Relaxed structures: Cs2LiSbCl6

In Cs2LiSbCl6, a fraction x of the Li atoms was replaced by Na. Every composition used one cell of 20 atoms with 2 of these sites, and the atoms and the lattice relaxed.

Cs2NaSbCl6 (P4/mmm), relaxed in PBEsol (GPAW):
{"group": "P4/mmm", "cell": {"a": 7.588, "c": 5.336}, "sites": [["Cl", "1b", 0, 0, 0.5], ["Cl", "1d", 0.5, 0.5, 0.5], ["Cl", "4j", 0.2587, 0.2587, 0], ["Cs", "2e", 0, 0.5, 0.5], ["Na", "1a", 0, 0, 0], ["Sb", "1c", 0.5, 0.5, 0]]}
